Relaxed structures: WTe2

A uniaxial stress strained a sheet of WTe2 along a shortest lattice vector. Positive strain is tensile. The atoms and the rest of the lattice relaxed, so that the only stress is the imposed one.

A sheet of WTe2, -3% uniaxial strain along a shortest lattice vector, relaxed in PBEsol (VASP):
3
Lattice="3.3902 0 0 -1.6951 3.0396 0 0 0 16.6455" pbc="T T F"
Te 1.695 1.008 6.491
W 0 2.038 8.323
Te 1.695 1.008 10.155

A sheet of WTe2, -1.5% uniaxial strain along a shortest lattice vector, relaxed in PBEsol (VASP):
3
Lattice="3.4426 0 0 -1.7213 3.0338 0 0 0 16.6455" pbc="T T F"
Te 1.721 1.008 6.5
W 0 2.028 8.323
Te 1.721 1.008 10.145

A sheet of WTe2, +1.5% uniaxial strain along a shortest lattice vector, relaxed in PBEsol (VASP):
3
Lattice="3.5475 0 0 -1.7737 3.02 0 0 0 16.6455" pbc="T T F"
Te 1.774 1.01 6.518
W 0 2.008 8.323
Te 1.774 1.01 10.127

A sheet of WTe2, +3% uniaxial strain along a shortest lattice vector, relaxed in PBEsol (VASP):
3
Lattice="3.5999 0 0 -1.7999 3.0114 0 0 0 16.6455" pbc="T T F"
Te 1.8 1.01 6.527
W 0 1.996 8.323
Te 1.8 1.01 10.118

A sheet of WTe2, +3% uniaxial strain along a shortest lattice vector, other dimensions held, relaxed in PBEsol (VASP):
3
Lattice="3.5999 0 0 -1.7999 3.0268 0 0 0 16.6455" pbc="T T F"
Te 1.8 1.014 6.531
W 0 2.008 8.323
Te 1.8 1.014 10.115
